Trigonal YbMnO2 from first principles

YbMnO2 was derived from EuMnO2 (R-3m; itself made from EuO by substitution) by replacing Eu by Yb.

How was it computed?
Structure relaxed by PBE in the program VASP. Relaxed separately: the machine-learned potential PET-OMat-S.

Computing times, on virtual CPUs of a shared server
Method | k-points | One run
PBE (VASP) | 12×12×12 | 2 min on 2 CPUs
r2SCAN+rVV10 (VASP) | 12×12×12 | 8.6 min on 2 CPUs
PET-OMat-S | n/a | under 1 s on 1 CPU
One run is the wall time to compute the 4-atom cell from scratch, at fixed geometry with those k-points, plus any analysis of its bands, orbitals and charges, which differs between methods.

The formation energy's elemental references include antiferromagnetic fcc Mn. PBE: The 4f electrons are frozen in the core as in Yb2+, so there are no 4f levels or moments; without U the 4f levels lie too near the Fermi level. PBE (VASP): With the Yb_2 pseudopotential, volumes can be far from those in all-electron runs with the same functional: YbO's is 5% smaller and YbF2's over 10% smaller, while YbS's is 4% larger. Bulk YbMnO2 was computed with parallel spins. At its relaxed geometry under PBE, one antiparallel start ends about 50 meV per magnetic atom lower, so the moment, gap and stability given are not the ground state's.

Where are the atoms?
The crystal is trigonal (R-3m). Its primitive cell in JSON:
{"lattice_angstrom": [[1.6384, -2.8378, 0.0], [3.2769, 0.0, 0.0], [-1.6384, 0.9459, 5.1817]], "species": ["O", "O", "Mn", "Yb"], "fractional": [[0.2532, 0.2532, 0.7596], [0.7468, 0.7468, 0.2404], [0.0, 0.0, 0.0], [0.5, 0.5, 0.5]]}

What does the calculation predict?
Band gap (eV): PBE gives 0.45
Formation energy (eV/atom): PBE gives −2.326
Spin moment per atom (μB): PBE gives 1.25
Volume per atom (Å³): PBE gives 12.05, PET-OMat-S gives 12.40
Bulk modulus (GPa): PET-OMat-S gives 110

In PBE the valence edge is mainly Mn d and O p; the conduction edge is mainly Mn d and Yb d.

What is known of its stability?
At 0 K, PET-OMat-S finds no imaginary vibration in a supercell of 16 atoms.